Relaxed structures: CaMgS2

Films of CaMgS2 with (001) faces were cut to different thicknesses. Each has the bulk's composition, and bare surfaces. Indices refer to the conventional cell of the ordered crystal (Cmcm). The in-plane lattice was held at the bulk's, and all atoms relaxed.

CaMgS2 (Cmcm), relaxed in SG4 (VASP):
{"group": "Cmcm", "cell": {"a": 4.03, "b": 15.778, "c": 5.462}, "sites": [["Ca", "4c", 0, 0.1847, 0.75], ["Mg", "4c", 0, 0.4194, 0.75], ["S", "4c", 0, 0.1811, 0.25], ["S", "4c", 0, 0.4279, 0.25]]}

The (001) surface of CaMgS2 (Cmcm), 8.2 Å film, relaxed in HSE06 (our DFT code):
12
Lattice="8.1861 -0.0116 0 -1.0082 3.9473 0 0 0 18.4682" pbc="T T F"
S 2.709 0.692 6.384
Ca 4.348 3.213 6.454
S 6.586 1.682 6.553
Mg 0.741 2.292 6.756
Ca 2.901 0.741 9.234
Mg 6.45 1.647 9.234
S 0.643 2.267 9.234
S 4.382 3.222 9.234
Mg 0.741 2.292 11.713
S 6.586 1.682 11.915
Ca 4.348 3.213 12.014
S 2.709 0.692 12.084

The (001) surface of CaMgS2 (Cmcm), 8.2 Å film, relaxed in PBEsol (our DFT code):
12
Lattice="8.1494 0.0001 0 -0.9981 3.9079 0 0 0 18.4682" pbc="T T F"
S 2.723 0.695 6.401
Ca 4.323 3.185 6.481
S 6.551 1.673 6.575
Mg 0.748 2.272 6.764
Ca 2.891 0.738 9.234
Mg 6.416 1.639 9.234
S 0.647 2.247 9.234
S 4.343 3.191 9.234
Mg 0.748 2.272 11.704
S 6.551 1.673 11.893
Ca 4.323 3.185 11.987
S 2.723 0.695 12.067

The (001) surface of CaMgS2 (Cmcm), 8.2 Å film, relaxed in r2SCAN (our DFT code):
12
Lattice="8.1918 -0.0057 0 -1.0061 3.9391 0 0 0 18.4682" pbc="T T F"
S 2.714 0.693 6.385
Ca 4.349 3.209 6.448
S 6.593 1.684 6.546
Mg 0.743 2.288 6.754
Ca 2.907 0.743 9.234
Mg 6.456 1.649 9.234
S 0.644 2.263 9.234
S 4.388 3.219 9.234
Mg 0.743 2.288 11.714
S 6.593 1.684 11.922
Ca 4.349 3.209 12.02
S 2.714 0.693 12.083

The (001) surface of CaMgS2 (Cmcm), 8.2 Å film, relaxed in SG4 (VASP):
12
Lattice="8.1419 0.0001 0 -0.9972 3.9042 0 0 0 18.4682" pbc="T T F"
S 2.713 0.693 6.394
Ca 4.317 3.182 6.482
S 6.55 1.673 6.581
Mg 0.748 2.271 6.775
Ca 2.892 0.739 9.234
Mg 6.411 1.637 9.234
S 0.644 2.244 9.234
S 4.344 3.189 9.234
Mg 0.748 2.271 11.694
S 6.55 1.673 11.887
Ca 4.317 3.182 11.986
S 2.713 0.693 12.074

The (001) surface of CaMgS2 (Cmcm), 10.9 Å film, relaxed in HSE06 (our DFT code):
16
Lattice="8.1861 -0.0116 0 -1.0082 3.9473 0 0 0 21.2023" pbc="T T F"
S 2.687 0.686 6.391
Ca 4.319 3.206 6.42
S 6.579 1.68 6.491
Mg 0.726 2.288 6.822
Mg 6.441 1.645 9.081
Ca 2.853 0.729 9.215
S 4.389 3.223 9.184
S 0.609 2.258 9.319
S 6.569 1.678 11.884
S 2.789 0.712 12.018
Ca 4.325 3.207 11.987
Mg 0.737 2.291 12.122
Mg 6.452 1.648 14.38
S 0.599 2.255 14.711
Ca 2.859 0.73 14.783
S 4.491 3.249 14.811

The (001) surface of CaMgS2 (Cmcm), 10.9 Å film, relaxed in PBEsol (our DFT code):
16
Lattice="8.1494 0.0001 0 -0.9981 3.9079 0 0 0 21.2023" pbc="T T F"
S 2.701 0.69 6.426
S 6.549 1.673 6.534
Ca 4.3 3.18 6.462
Mg 0.735 2.269 6.855
Mg 6.408 1.637 9.117
Ca 2.854 0.729 9.228
S 4.348 3.192 9.197
S 0.619 2.24 9.351
S 6.532 1.668 11.852
S 2.803 0.716 12.005
Ca 4.297 3.179 11.974
Mg 0.744 2.271 12.086
Mg 6.417 1.639 14.347
Ca 2.851 0.728 14.741
S 0.602 2.235 14.668
S 4.451 3.218 14.777

The (001) surface of CaMgS2 (Cmcm), 10.9 Å film, relaxed in r2SCAN (our DFT code):
16
Lattice="8.1918 -0.0057 0 -1.0061 3.9391 0 0 0 21.2023" pbc="T T F"
S 2.692 0.688 6.393
Ca 4.323 3.202 6.414
S 6.588 1.683 6.491
Mg 0.729 2.284 6.821
Mg 6.448 1.647 9.09
Ca 2.862 0.731 9.216
S 4.392 3.22 9.182
S 0.613 2.255 9.321
S 6.572 1.679 11.881
S 2.794 0.714 12.02
Ca 4.323 3.202 11.986
Mg 0.738 2.287 12.113
Mg 6.457 1.649 14.381
S 0.598 2.251 14.711
Ca 2.863 0.731 14.788
S 4.493 3.246 14.81

The (001) surface of CaMgS2 (Cmcm), 10.9 Å film, relaxed in SG4 (VASP):
16
Lattice="8.1419 0.0001 0 -0.9972 3.9042 0 0 0 21.2023" pbc="T T F"
S 2.689 0.687 6.42
S 6.547 1.672 6.537
Ca 4.293 3.176 6.464
Mg 0.733 2.267 6.873
Mg 6.401 1.635 9.111
Ca 2.855 0.729 9.226
S 4.348 3.19 9.198
S 0.615 2.237 9.36
S 6.53 1.668 11.843
S 2.796 0.714 12.004
Ca 4.29 3.175 11.976
Mg 0.743 2.269 12.091
Mg 6.412 1.638 14.329
Ca 2.852 0.728 14.738
S 0.598 2.232 14.666
S 4.456 3.218 14.782

The (001) surface of CaMgS2 (Cmcm), 13.7 Å film, relaxed in HSE06 (our DFT code):
20
Lattice="8.1861 -0.0116 0 -1.0082 3.9473 0 0 0 23.9363" pbc="T T F"
S 2.694 0.688 6.375
Ca 4.339 3.211 6.412
S 6.588 1.683 6.5
Mg 0.731 2.289 6.799
Mg 6.448 1.647 9.128
Ca 2.876 0.735 9.193
S 4.402 3.227 9.176
S 0.618 2.26 9.299
S 2.784 0.711 11.968
S 6.578 1.68 11.968
Mg 0.734 2.29 11.968
Ca 4.37 3.219 11.968
S 0.618 2.26 14.637
Ca 2.876 0.735 14.743
Mg 6.448 1.647 14.808
S 4.402 3.227 14.76
Mg 0.731 2.289 17.138
S 6.588 1.683 17.436
Ca 4.339 3.211 17.524
S 2.694 0.688 17.561

The (001) surface of CaMgS2 (Cmcm), 13.7 Å film, relaxed in PBEsol (our DFT code):
20
Lattice="8.1494 0.0001 0 -0.9981 3.9079 0 0 0 23.9363" pbc="T T F"
S 2.705 0.691 6.419
Ca 4.316 3.184 6.465
S 6.553 1.674 6.554
Mg 0.736 2.27 6.839
Ca 2.871 0.733 9.217
Mg 6.413 1.638 9.173
S 4.361 3.195 9.203
S 0.624 2.241 9.336
S 2.802 0.716 11.968
S 6.545 1.672 11.968
Mg 0.746 2.272 11.968
Ca 4.339 3.19 11.968
S 0.624 2.241 14.601
Ca 2.871 0.733 14.719
S 4.361 3.195 14.733
Mg 6.413 1.638 14.763
Mg 0.736 2.27 17.097
S 6.553 1.674 17.382
S 2.705 0.691 17.517
Ca 4.316 3.184 17.471

The (001) surface of CaMgS2 (Cmcm), 13.7 Å film, relaxed in r2SCAN (our DFT code):
20
Lattice="8.1918 -0.0057 0 -1.0061 3.9391 0 0 0 23.9363" pbc="T T F"
S 2.698 0.689 6.375
Ca 4.341 3.207 6.405
S 6.594 1.684 6.496
Mg 0.733 2.285 6.797
Mg 6.453 1.648 9.131
Ca 2.883 0.736 9.192
S 4.405 3.223 9.174
S 0.621 2.257 9.299
S 2.791 0.713 11.968
S 6.583 1.681 11.968
Mg 0.736 2.286 11.968
Ca 4.369 3.214 11.968
S 0.621 2.257 14.637
Ca 2.883 0.736 14.744
Mg 6.453 1.648 14.806
S 4.405 3.223 14.762
Mg 0.733 2.285 17.14
S 6.594 1.684 17.44
Ca 4.341 3.207 17.531
S 2.698 0.689 17.561

The (001) surface of CaMgS2 (Cmcm), 13.7 Å film, relaxed in SG4 (VASP):
20
Lattice="8.1419 0.0001 0 -0.9972 3.9042 0 0 0 23.9363" pbc="T T F"
S 2.694 0.688 6.414
Ca 4.31 3.18 6.468
S 6.55 1.673 6.561
Mg 0.735 2.267 6.858
Ca 2.872 0.733 9.216
Mg 6.407 1.637 9.174
S 4.362 3.193 9.204
S 0.621 2.238 9.345
S 2.797 0.714 11.968
S 6.544 1.672 11.968
Mg 0.749 2.271 11.968
Ca 4.335 3.187 11.968
S 0.621 2.238 14.591
Ca 2.872 0.733 14.721
S 4.362 3.193 14.732
Mg 6.407 1.637 14.763
Mg 0.735 2.267 17.078
S 6.55 1.673 17.376
S 2.694 0.688 17.522
Ca 4.31 3.18 17.468

The (001) surface of CaMgS2 (Cmcm), 16.4 Å film, relaxed in HSE06 (our DFT code):
24
Lattice="8.1861 -0.0116 0 -1.0082 3.9473 0 0 0 26.6704" pbc="T T F"
S 2.67 0.682 6.359
Ca 4.307 3.202 6.386
S 6.562 1.676 6.459
Mg 0.707 2.283 6.787
Mg 6.427 1.642 9.06
Ca 2.835 0.724 9.181
S 4.385 3.222 9.152
S 0.586 2.252 9.285
Ca 4.343 3.212 11.941
S 2.766 0.706 11.957
S 6.567 1.677 11.961
Mg 0.723 2.287 12.057
Mg 6.455 1.649 14.614
Ca 2.835 0.724 14.729
S 0.611 2.258 14.709
S 4.412 3.229 14.713
S 6.591 1.684 17.385
S 2.793 0.713 17.518
Ca 4.343 3.212 17.49
Mg 0.751 2.294 17.611
Mg 6.471 1.653 19.883
S 0.616 2.26 20.212
Ca 2.871 0.733 20.284
S 4.507 3.254 20.312

The (001) surface of CaMgS2 (Cmcm), 16.4 Å film, relaxed in PBEsol (our DFT code):
24
Lattice="8.1494 0.0001 0 -0.9981 3.9079 0 0 0 26.6704" pbc="T T F"
S 2.684 0.686 6.421
S 6.532 1.668 6.541
Ca 4.29 3.177 6.46
Mg 0.715 2.264 6.85
Mg 6.397 1.634 9.142
Ca 2.839 0.725 9.22
S 4.344 3.191 9.197
S 0.601 2.235 9.347
S 2.782 0.711 11.973
S 6.536 1.669 11.963
Ca 4.316 3.184 11.955
Mg 0.736 2.269 12.053
Mg 6.415 1.639 14.617
Ca 2.835 0.724 14.715
S 0.616 2.239 14.707
S 4.369 3.197 14.697
S 6.551 1.673 17.324
S 2.807 0.717 17.473
Mg 0.755 2.274 17.528
Ca 4.312 3.183 17.45
Mg 6.436 1.644 19.82
S 0.62 2.24 20.129
Ca 2.861 0.731 20.211
S 4.467 3.222 20.249

The (001) surface of CaMgS2 (Cmcm), 16.4 Å film, relaxed in r2SCAN (our DFT code):
24
Lattice="8.1918 -0.0057 0 -1.0061 3.9391 0 0 0 26.6704" pbc="T T F"
S 2.679 0.684 6.36
Ca 4.314 3.2 6.38
S 6.574 1.679 6.46
Mg 0.713 2.28 6.786
Mg 6.437 1.644 9.073
Ca 2.849 0.728 9.181
S 4.391 3.22 9.151
S 0.595 2.25 9.288
Ca 4.344 3.208 11.941
S 2.773 0.708 11.957
S 6.573 1.679 11.959
Mg 0.727 2.284 12.044
Mg 6.459 1.65 14.626
Ca 2.842 0.726 14.73
S 0.613 2.255 14.711
S 4.413 3.225 14.713
S 6.591 1.683 17.383
S 2.795 0.714 17.519
Ca 4.337 3.206 17.49
Mg 0.749 2.289 17.598
Mg 6.472 1.653 19.884
S 0.611 2.254 20.21
Ca 2.872 0.733 20.29
S 4.506 3.249 20.311

The (001) surface of CaMgS2 (Cmcm), 16.4 Å film, relaxed in SG4 (VASP):
24
Lattice="8.1419 0.0001 0 -0.9972 3.9042 0 0 0 26.6704" pbc="T T F"
S 2.673 0.683 6.417
S 6.529 1.668 6.543
Ca 4.283 3.173 6.46
Mg 0.714 2.262 6.869
Mg 6.39 1.632 9.136
Ca 2.838 0.725 9.219
S 4.345 3.189 9.197
S 0.596 2.232 9.356
S 2.775 0.709 11.973
S 6.533 1.669 11.963
Ca 4.31 3.18 11.955
Mg 0.736 2.267 12.062
Mg 6.409 1.637 14.608
Ca 2.835 0.724 14.715
S 0.611 2.236 14.708
S 4.37 3.196 14.698
S 6.549 1.673 17.314
S 2.8 0.715 17.473
Mg 0.754 2.272 17.534
Ca 4.307 3.179 17.452
Mg 6.431 1.643 19.802
S 0.615 2.237 20.128
Ca 2.862 0.731 20.21
S 4.472 3.222 20.254
